RhIrAl (Fmmm)

RhIrAl was modelled from RhCoAl (Fmmm; itself made from Al2Cu by substitution) by replacing Co by Ir.

How was it computed?
We optimised the atoms and lattice with plane-wave PBEsol in VASP, keeping the symmetry. For comparison we relaxed it with the machine-learned potential SevenNet-0.

Computing times, on virtual CPUs of a shared Intel Xeon server
Method | k-points | One run
PBEsol (VASP) | 10×10×10 | not given
OFR2 (VASP) | 10×10×10 | not given
r2SCAN (VASP) | 10×10×10 | not given
SevenNet-0 | n/a | under 1 s on 1 CPU
PBEsol+DMFT (w2dynamics) | 10×10×10 | 8.3 min on 8 CPUs
One run is the wall time to compute the 6-atom cell from scratch, at fixed geometry with those k-points, plus any analysis of its bands, orbitals and charges, which differs between methods. DMFT's k-points and times are for primitive cells, which can have fewer atoms, and one run covers its bands and all the iterations of its loop.

A machine-learned potential finds that this structure, once disturbed, distorts and gains at least 94 meV per atom. The density of states is a broadened average over interpolated bands, and can be 20% or more from the value at the Fermi level itself.

Where are the atoms?
The crystal is orthorhombic (Fmmm). Its primitive cell in POSCAR format:
RhIrAl
1.0
0 3.5966 4.7518
2.6223 0 4.7518
2.6223 3.5966 0
Al Ir Rh
2 2 2
Direct
0.361 0.361 0.639
0.639 0.639 0.361
0.2084 0.7916 0.2084
0.7916 0.2084 0.7916
0.25 0.25 0.25
0.75 0.75 0.75

What does the calculation predict?
Formation energy (eV/atom): PBEsol gives −0.280, SevenNet-0 gives −0.383
Volume per atom (Å³): PBEsol gives 14.94, SevenNet-0 gives 15.22
Density of states at E_F (states/eV per atom): PBEsol gives 0.58

It has no band gap in PBEsol, and the states at the Fermi level are mainly Ir d and Rh d. Dynamical mean-field theory (PBEsol+DMFT in w2dynamics; U = 4.5 eV and J = 0.67 eV on Rh d) describes the paramagnet at 600 K. Such results depend on U and J. The paramagnet is a Fermi liquid. It has a mass enhancement of 1.0 and no large unscreened d moment.

What is known of its stability?
At 0 K, SevenNet-0 finds it unstable, with imaginary vibration at the zone centre (down to 121i cm⁻¹).